Relaxed structures: VIr3

The amount of As in VIr3 was varied, by putting it in place of one Ir atom in cells of 32, 16 and 8 atoms. In each cell the atoms and the lattice relaxed.

VIr3 (Pm-3m), relaxed in LAK (VASP):
{"group": "Pm-3m", "cell": {"a": 3.839}, "sites": [["Ir", "3c", 0, 0.5, 0.5], ["V", "1a", 0, 0, 0]]}

As substituting for Ir in VIr3 (Pm-3m), 4.17% As, relaxed in r2SCAN (our DFT code):
{"group": "P4/mmm", "cell": {"a": 7.651, "c": 7.58}, "sites": [["As", "1a", 0, 0, 0], ["Ir", "1b", 0, 0, 0.5], ["Ir", "1c", 0.5, 0.5, 0], ["Ir", "1d", 0.5, 0.5, 0.5], ["Ir", "2e", 0, 0.5, 0.5], ["Ir", "2f", 0, 0.5, 0], ["Ir", "8s", 0, 0.2518, 0.2523], ["Ir", "8t", 0.2503, 0.5, 0.2494], ["V", "4j", 0.2571, 0.2571, 0], ["V", "4k", 0.2495, 0.2495, 0.5]]}

As substituting for Ir in VIr3 (Pm-3m), 4.17% As, relaxed in PBEsol (our DFT code):
{"group": "P4/mmm", "cell": {"a": 7.616, "c": 7.555}, "sites": [["As", "1a", 0, 0, 0], ["Ir", "1b", 0, 0, 0.5], ["Ir", "1c", 0.5, 0.5, 0], ["Ir", "1d", 0.5, 0.5, 0.5], ["Ir", "2e", 0, 0.5, 0.5], ["Ir", "2f", 0, 0.5, 0], ["Ir", "8s", 0, 0.2518, 0.2522], ["Ir", "8t", 0.2503, 0.5, 0.2496], ["V", "4j", 0.2565, 0.2565, 0], ["V", "4k", 0.2497, 0.2497, 0.5]]}

As substituting for Ir in VIr3 (Pm-3m), 4.17% As, relaxed in HSE06 (our DFT code):
{"group": "P4/mmm", "cell": {"a": 7.617, "c": 7.531}, "sites": [["As", "1a", 0, 0, 0], ["Ir", "1b", 0, 0, 0.5], ["Ir", "1c", 0.5, 0.5, 0], ["Ir", "1d", 0.5, 0.5, 0.5], ["Ir", "2e", 0, 0.5, 0.5], ["Ir", "2f", 0, 0.5, 0], ["Ir", "8s", 0, 0.2517, 0.252], ["Ir", "8t", 0.2502, 0.5, 0.2491], ["V", "4j", 0.258, 0.258, 0], ["V", "4k", 0.249, 0.249, 0.5]]}

As substituting for Ir in VIr3 (Pm-3m), 8.33% As, spin-polarized, relaxed in r2SCAN (our DFT code):
{"group": "I4/mmm", "cell": {"a": 7.696, "c": 7.534}, "sites": [["As", "2a", 0, 0, 0], ["Ir", "2b", 0, 0, 0.5], ["Ir", "4c", 0, 0.5, 0], ["Ir", "16n", 0, 0.2511, 0.252], ["V", "8h", 0.2425, 0.2425, 0.5]]}

As substituting for Ir in VIr3 (Pm-3m), 8.33% As, spin-polarized, relaxed in PBEsol (our DFT code):
{"group": "I4/mmm", "cell": {"a": 7.651, "c": 7.511}, "sites": [["As", "2a", 0, 0, 0], ["Ir", "2b", 0, 0, 0.5], ["Ir", "4c", 0, 0.5, 0], ["Ir", "16n", 0, 0.2514, 0.252], ["V", "8h", 0.243, 0.243, 0.5]]}

As substituting for Ir in VIr3 (Pm-3m), 8.33% As, spin-polarized, relaxed in HSE06 (our DFT code):
{"group": "I4/mmm", "cell": {"a": 7.69, "c": 7.479}, "sites": [["As", "2a", 0, 0, 0], ["Ir", "2b", 0, 0, 0.5], ["Ir", "4c", 0, 0.5, 0], ["Ir", "16n", 0, 0.251, 0.252], ["V", "8h", 0.2422, 0.2422, 0.5]]}

As substituting for Ir in VIr3 (Pm-3m), 16.7% As, spin-polarized, relaxed in r2SCAN (our DFT code):
{"group": "I-42m", "cell": {"a": 5.459, "c": 7.587}, "sites": [["As", "2a", 0, 0, 0], ["Ir", "2b", 0, 0, 0.5], ["Ir", "8i", 0.2327, 0.2327, 0.7722], ["V", "4c", 0, 0.5, 0]]}

As substituting for Ir in VIr3 (Pm-3m), 16.7% As, spin-polarized, relaxed in PBEsol (our DFT code):
{"group": "I-42m", "cell": {"a": 5.42, "c": 7.575}, "sites": [["As", "2a", 0, 0, 0], ["Ir", "2b", 0, 0, 0.5], ["Ir", "8i", 0.2331, 0.2331, 0.771], ["V", "4c", 0, 0.5, 0]]}

As substituting for Ir in VIr3 (Pm-3m), 16.7% As, spin-polarized, relaxed in LAK (VASP):
{"group": "I-42m", "cell": {"a": 5.515, "c": 7.645}, "sites": [["As", "2a", 0, 0, 0], ["Ir", "2b", 0, 0, 0.5], ["Ir", "8i", 0.2315, 0.2315, 0.7749], ["V", "4c", 0, 0.5, 0]]}

As substituting for Ir in VIr3 (Pm-3m), 16.7% As, spin-polarized, relaxed in HSE06 (our DFT code):
{"group": "I-42m", "cell": {"a": 5.456, "c": 7.517}, "sites": [["As", "2a", 0, 0, 0], ["Ir", "2b", 0, 0, 0.5], ["Ir", "8i", 0.2337, 0.2337, 0.771], ["V", "4c", 0, 0.5, 0]]}
